Monoclinic MgAu3Zn4 from first principles

The starting structure is a calculated one from the Alexandria database (agm006084970).

We optimised the atoms and lattice with plane-wave r2SCAN, keeping the symmetry. For comparison we relaxed it with PBEsol.

Computing times, on virtual CPUs of a shared Intel Xeon server
Method | k-points | One run
r2SCAN | 10×9×10 | 3.2 min on 2 CPUs
PBEsol | 10×9×10 | 2.6 min on 2 CPUs
r2SCAN+SOC | 10×9×10 | 2.5 min on 6 CPUs
HSE06 | 10×9×10 | 1.8 min on 16 CPUs
One run is the wall time to compute the 8-atom cell from scratch, at fixed geometry with those k-points, plus any analysis of its bands, orbitals and charges, which differs between methods.

The relaxed crystal lies within 0.1 Å of the higher symmetry Immm. In a test of crystals so near a higher symmetry, about one in twenty had stopped over 1 meV per atom short of its minimum. The density of states is a broadened average over interpolated bands, and can be 20% or more from the value at the Fermi level itself.

The crystal is monoclinic (C2/m). Its primitive cell in fractional coordinates:
a, b, c = 3.612, 4.158, 8.833 Å; α, β, γ = 103.97°, 101.8°, 90°
Mg 0 0 0
Zn 0.1228 0.6239 0.2456
Zn 0.8772 0.3761 0.7544
Zn 0.2538 0.2531 0.5077
Zn 0.7462 0.7469 0.4923
Au 0.5 0.5 0
Au 0.3632 0.862 0.7264
Au 0.6368 0.138 0.2736

Method | Formation energy (eV/atom) | Volume per atom (Å³) | Density of states at E_F (states/eV per atom) | Highest phonon at Γ (cm⁻¹)
r2SCAN | −0.269 | 15.73 | 0.22 | n/a
PBEsol | −0.274 | 15.47 | 0.23 | 280

It has no band gap in r2SCAN. It has none in HSE06 either. The machine-learned potential SevenNet-l3i5 has no result, as it relaxes the crystal to another structure.